Relaxed structures: Cu4Sb4Se3STe4

Biaxial strain was applied to Cu4Sb4Se3STe4 in the (001) plane. Positive strain is tensile. Indices refer to the conventional cell of the ordered crystal (Pm). On the hexagonal axes of the simpler crystal in which S and Se aren't told apart, (001) is of the type {0001}. The atoms and the rest of the lattice relaxed, so that the only stress is the imposed one.

Cu4Sb4Se3STe4 (Pm), relaxed in r2SCAN+D3(BJ) (VASP):
{"group": "Pm", "cell": {"a": 7.138, "b": 4.135, "c": 13.801, "beta": 100.19}, "sites": [["Cu", "1a", 0.3221, 0, 0.9478], ["Cu", "1a", 0.6778, 0, 0.0551], ["Cu", "1b", 0.18, 0.5, 0.0557], ["Cu", "1b", 0.8209, 0.5, 0.9451], ["S", "1a", 0.7933, 0, 0.3811], ["Sb", "1a", 0.0847, 0, 0.2902], ["Sb", "1a", 0.9096, 0, 0.7119], ["Sb", "1b", 0.4093, 0.5, 0.7116], ["Sb", "1b", 0.5949, 0.5, 0.2899], ["Se", "1a", 0.2036, 0, 0.6069], ["Se", "1b", 0.2945, 0.5, 0.3936], ["Se", "1b", 0.7063, 0.5, 0.6066], ["Te", "1a", 0.375, 0, 0.1383], ["Te", "1a", 0.626, 0, 0.865], ["Te", "1b", 0.1281, 0.5, 0.866], ["Te", "1b", 0.8738, 0.5, 0.1352]]}

Cu4Sb4Se3STe4 (Pm), -1% biaxial strain in the (001) plane, relaxed in r2SCAN+D3(BJ) (VASP):
{"group": "Pm", "cell": {"a": 7.07, "b": 4.091, "c": 13.903, "beta": 99.79}, "sites": [["Cu", "1a", 0.319, 0, 0.949], ["Cu", "1a", 0.6807, 0, 0.0534], ["Cu", "1b", 0.185, 0.5, 0.0544], ["Cu", "1b", 0.8162, 0.5, 0.9468], ["S", "1a", 0.7944, 0, 0.3817], ["Sb", "1a", 0.0885, 0, 0.2897], ["Sb", "1a", 0.9069, 0, 0.7124], ["Sb", "1b", 0.4063, 0.5, 0.7121], ["Sb", "1b", 0.5982, 0.5, 0.2893], ["Se", "1a", 0.2023, 0, 0.6063], ["Se", "1b", 0.2956, 0.5, 0.3943], ["Se", "1b", 0.7047, 0.5, 0.6062], ["Te", "1a", 0.378, 0, 0.1382], ["Te", "1a", 0.6228, 0, 0.8649], ["Te", "1b", 0.1244, 0.5, 0.8661], ["Te", "1b", 0.877, 0.5, 0.1352]]}

Cu4Sb4Se3STe4 (Pm), -1% biaxial strain in the (001) plane, relaxed in rev-vdW-DF2 (VASP):
{"group": "Pm", "cell": {"a": 7.128, "b": 4.124, "c": 13.965, "beta": 99.77}, "sites": [["Cu", "1a", 0.3184, 0, 0.9489], ["Cu", "1a", 0.6813, 0, 0.0538], ["Cu", "1b", 0.1843, 0.5, 0.0545], ["Cu", "1b", 0.8169, 0.5, 0.9465], ["S", "1a", 0.7944, 0, 0.3839], ["Sb", "1a", 0.089, 0, 0.291], ["Sb", "1a", 0.9065, 0, 0.7109], ["Sb", "1b", 0.4061, 0.5, 0.7106], ["Sb", "1b", 0.5986, 0.5, 0.2911], ["Se", "1a", 0.202, 0, 0.6037], ["Se", "1b", 0.2963, 0.5, 0.3969], ["Se", "1b", 0.7041, 0.5, 0.6036], ["Te", "1a", 0.3781, 0, 0.1392], ["Te", "1a", 0.6224, 0, 0.864], ["Te", "1b", 0.1244, 0.5, 0.8651], ["Te", "1b", 0.8772, 0.5, 0.1363]]}

Cu4Sb4Se3STe4 (Pm), -2% biaxial strain in the (001) plane, relaxed in r2SCAN+D3(BJ) (VASP):
{"group": "Pm", "cell": {"a": 6.999, "b": 4.049, "c": 14.008, "beta": 99.62}, "sites": [["Cu", "1a", 0.3194, 0, 0.9503], ["Cu", "1a", 0.6804, 0, 0.0524], ["Cu", "1b", 0.1831, 0.5, 0.0528], ["Cu", "1b", 0.8183, 0.5, 0.9481], ["S", "1a", 0.7937, 0, 0.3821], ["Sb", "1a", 0.0885, 0, 0.2893], ["Sb", "1a", 0.9073, 0, 0.7128], ["Sb", "1b", 0.4071, 0.5, 0.7125], ["Sb", "1b", 0.5972, 0.5, 0.2887], ["Se", "1a", 0.2025, 0, 0.6059], ["Se", "1b", 0.2957, 0.5, 0.395], ["Se", "1b", 0.7048, 0.5, 0.6056], ["Te", "1a", 0.3771, 0, 0.138], ["Te", "1a", 0.6233, 0, 0.8652], ["Te", "1b", 0.1251, 0.5, 0.8659], ["Te", "1b", 0.8765, 0.5, 0.1354]]}

Cu4Sb4Se3STe4 (Pm), -2% biaxial strain in the (001) plane, relaxed in rev-vdW-DF2 (VASP):
{"group": "Pm", "cell": {"a": 7.056, "b": 4.082, "c": 14.076, "beta": 99.56}, "sites": [["Cu", "1a", 0.3184, 0, 0.9501], ["Cu", "1a", 0.6814, 0, 0.0525], ["Cu", "1b", 0.1842, 0.5, 0.0531], ["Cu", "1b", 0.817, 0.5, 0.948], ["S", "1a", 0.7942, 0, 0.3844], ["Sb", "1a", 0.0896, 0, 0.2906], ["Sb", "1a", 0.9065, 0, 0.7114], ["Sb", "1b", 0.4062, 0.5, 0.711], ["Sb", "1b", 0.5983, 0.5, 0.2905], ["Se", "1a", 0.202, 0, 0.6032], ["Se", "1b", 0.2965, 0.5, 0.3976], ["Se", "1b", 0.704, 0.5, 0.6031], ["Te", "1a", 0.3781, 0, 0.139], ["Te", "1a", 0.6223, 0, 0.8642], ["Te", "1b", 0.1241, 0.5, 0.8651], ["Te", "1b", 0.8774, 0.5, 0.1364]]}

Cu4Sb4Se3STe4 (Pm), -3% biaxial strain in the (001) plane, relaxed in r2SCAN+D3(BJ) (VASP):
{"group": "Pm", "cell": {"a": 6.927, "b": 4.008, "c": 14.112, "beta": 99.38}, "sites": [["Cu", "1a", 0.3184, 0, 0.9512], ["Cu", "1a", 0.6819, 0, 0.0512], ["Cu", "1b", 0.1842, 0.5, 0.0518], ["Cu", "1b", 0.8168, 0.5, 0.9498], ["S", "1a", 0.7941, 0, 0.3825], ["Sb", "1a", 0.0901, 0, 0.289], ["Sb", "1a", 0.9064, 0, 0.7132], ["Sb", "1b", 0.4061, 0.5, 0.7127], ["Sb", "1b", 0.5978, 0.5, 0.2882], ["Se", "1a", 0.2021, 0, 0.6051], ["Se", "1b", 0.2963, 0.5, 0.3957], ["Se", "1b", 0.704, 0.5, 0.6051], ["Te", "1a", 0.3782, 0, 0.1377], ["Te", "1a", 0.6223, 0, 0.8651], ["Te", "1b", 0.1237, 0.5, 0.866], ["Te", "1b", 0.8777, 0.5, 0.1357]]}

Cu4Sb4Se3STe4 (Pm), -3% biaxial strain in the (001) plane, relaxed in rev-vdW-DF2 (VASP):
{"group": "Pm", "cell": {"a": 6.984, "b": 4.04, "c": 14.185, "beta": 99.38}, "sites": [["Cu", "1a", 0.3182, 0, 0.9512], ["Cu", "1a", 0.6817, 0, 0.0513], ["Cu", "1b", 0.1843, 0.5, 0.0519], ["Cu", "1b", 0.8169, 0.5, 0.9494], ["S", "1a", 0.7945, 0, 0.385], ["Sb", "1a", 0.0905, 0, 0.2904], ["Sb", "1a", 0.9061, 0, 0.7117], ["Sb", "1b", 0.4057, 0.5, 0.7111], ["Sb", "1b", 0.5983, 0.5, 0.2901], ["Se", "1a", 0.2014, 0, 0.6024], ["Se", "1b", 0.2972, 0.5, 0.3984], ["Se", "1b", 0.7034, 0.5, 0.6025], ["Te", "1a", 0.3784, 0, 0.1389], ["Te", "1a", 0.6218, 0, 0.8641], ["Te", "1b", 0.1235, 0.5, 0.865], ["Te", "1b", 0.878, 0.5, 0.1366]]}

Cu4Sb4Se3STe4 (Pm), -3% biaxial strain in the (001) plane, other dimensions held, relaxed in r2SCAN+D3(BJ) (VASP):
{"group": "Pm", "cell": {"a": 6.927, "b": 4.008, "c": 13.779, "beta": 99.73}, "sites": [["Cu", "1a", 0.3179, 0, 0.9502], ["Cu", "1a", 0.6817, 0, 0.0524], ["Cu", "1b", 0.1847, 0.5, 0.0531], ["Cu", "1b", 0.8168, 0.5, 0.9481], ["S", "1a", 0.7972, 0, 0.3884], ["Sb", "1a", 0.0915, 0, 0.2923], ["Sb", "1a", 0.9044, 0, 0.7093], ["Sb", "1b", 0.4043, 0.5, 0.709], ["Sb", "1b", 0.6003, 0.5, 0.2928], ["Se", "1a", 0.1988, 0, 0.6], ["Se", "1b", 0.2988, 0.5, 0.4005], ["Se", "1b", 0.7018, 0.5, 0.5995], ["Te", "1a", 0.3793, 0, 0.1404], ["Te", "1a", 0.6212, 0, 0.8629], ["Te", "1b", 0.1232, 0.5, 0.8637], ["Te", "1b", 0.8782, 0.5, 0.1376]]}

Cu4Sb4Se3STe4 (Pm), -3% biaxial strain in the (001) plane, other dimensions held, relaxed in rev-vdW-DF2 (VASP):
{"group": "Pm", "cell": {"a": 6.984, "b": 4.04, "c": 13.844, "beta": 99.63}, "sites": [["Cu", "1a", 0.3177, 0, 0.9502], ["Cu", "1a", 0.6817, 0, 0.0525], ["Cu", "1b", 0.1849, 0.5, 0.0533], ["Cu", "1b", 0.8167, 0.5, 0.9478], ["S", "1a", 0.7967, 0, 0.3909], ["Sb", "1a", 0.0913, 0, 0.2936], ["Sb", "1a", 0.9046, 0, 0.708], ["Sb", "1b", 0.4045, 0.5, 0.7074], ["Sb", "1b", 0.6004, 0.5, 0.2945], ["Se", "1a", 0.1991, 0, 0.5972], ["Se", "1b", 0.2985, 0.5, 0.4031], ["Se", "1b", 0.702, 0.5, 0.5967], ["Te", "1a", 0.3794, 0, 0.1416], ["Te", "1a", 0.6209, 0, 0.8619], ["Te", "1b", 0.1232, 0.5, 0.8628], ["Te", "1b", 0.8783, 0.5, 0.1384]]}
